Trigonal InAlAsBi from first principles

This crystal was built from GaAlAsSb (R3m; itself made from AlAs by substitution) by replacing Ga by In, then replacing Sb by Bi.

We optimised the atoms and lattice with plane-wave PBE in VASP, keeping the symmetry. We then ran the hybrid B3LYP (PySCF) on the result. For comparison we relaxed it with the machine-learned potential SevenNet-l3i5 and SCAN (VASP).

Computing times, on virtual CPUs of a shared server
Method | k-points | One run
PBE (VASP) | 8×8×8 | not given
SCAN (VASP) | 8×8×8 | not given
B3LYP (PySCF) | 4×4×4 | 62 min on 1 CPU
SevenNet-l3i5 | n/a | under 1 s on 1 CPU
One run is the wall time to compute the 4-atom cell from scratch, at fixed geometry with those k-points, plus any analysis of its bands, orbitals and charges, which differs between methods.

Spin-orbit coupling is left out of the properties listed below, though the crystal holds Bi.

The crystal is trigonal (R3m). Its primitive cell in JSON:
{"lattice_angstrom": [[-2.2333, -3.8682, 0.0], [-2.2333, 3.8682, 0.0], [2.2333, -1.2894, -7.2502]], "species": ["Al", "In", "As", "Bi"], "fractional": [[0.4934, 0.9868, 0.4802], [0.0064, 0.0127, 0.0191], [0.3793, 0.7587, 0.138], [0.8709, 0.7418, 0.6127]]}

Property | PBE | B3LYP | SevenNet-l3i5 | SCAN
Band gap (eV) | 0.00 | 0.36 | n/a | 0.00
Formation energy (eV/atom) | −0.118 | n/a | −0.099 | −0.188
Volume per atom (Å³) | 31.32 | n/a | 31.91 | 29.95
Bulk modulus (GPa) | 43 | n/a | 41 | n/a
Highest TO phonon at Γ (cm⁻¹) | 327 | n/a | 286 | n/a

It has no band gap in PBE.

At 0 K, PBE finds no imaginary vibration at the zone centre.